Computed properties of TiMo5Sb2 (P-4m2)

TiMo5Sb2 was derived from TiV5Sb2 (P-4m2) by replacing V by Mo.

Method
The geometry is from r2SCAN (500 eV cutoff) under symmetry constraints. Values from the hybrid HSE06 and PBEsol follow a separate relaxation.

Computing times, on virtual CPUs of a shared AMD EPYC server
Method | k-points | One run
r2SCAN | 7×7×8 | 53 s on 1 CPU
PBEsol | 7×7×8 | 46 s on 1 CPU
r2SCAN+SOC | 7×7×8 | 1.9 min on 2 CPUs
HSEsol | 6×6×7 | 73 s on 6 CPUs
HSE06 | 6×6×7 | 76 s on 6 CPUs
One run is the wall time to compute the 8-atom cell from scratch, at fixed geometry with those k-points, plus any analysis of its bands, orbitals and charges, which differs between methods.

The resistivity is only the part that phonons cause in a perfect, ordered crystal, by the Boltzmann equation with harmonic phonons and no thermal expansion. In tests, half of 74 compounds measured 1.1 to 2 times r2SCAN's value, or 1.2 to 2.1 times PBEsol's, in part from their defects. A quarter measured more, carbides often several times as much, and a few about a third less than was computed. The mean over directions is the inverse of the mean conductivity, and is near a polycrystal's value. HSE06 tends to make a metal's bands too wide and its moments too large, so a GGA is often nearer to measurement. The density of states is a broadened average over interpolated bands, and can be 20% or more from the value at the Fermi level itself.

Structure
The crystal is tetragonal, P-4m2 (No. 115), with a = 5.111 Å, c = 5.047 Å. Its sites are Ti 1a (0, 0, 0); Mo 1d (0, 0, 1/2), 4k (1/2, 0.252, 0.250); Sb 2g (0, 1/2, 0.249).

Stability
At 0 K, r2SCAN finds no imaginary vibration in a supercell of 96 atoms.

Properties
Formation energy (eV/atom): r2SCAN gives −0.098, HSE06 gives −0.122, PBEsol gives −0.123
Volume per atom (Å³): r2SCAN gives 16.48, HSE06 gives 16.20, PBEsol gives 16.17
Resistivity from phonons at 300 K (mean over directions), in μΩ cm: r2SCAN gives 20.9, PBEsol gives 19.9
Bulk modulus (GPa): PBEsol gives 224
Density of states at E_F (states/eV per atom): r2SCAN gives 0.53, HSE06 gives 0.41, PBEsol gives 0.56

It has no band gap in r2SCAN, and the states at the Fermi level are mainly Mo d. It has none in HSEsol or HSE06 either.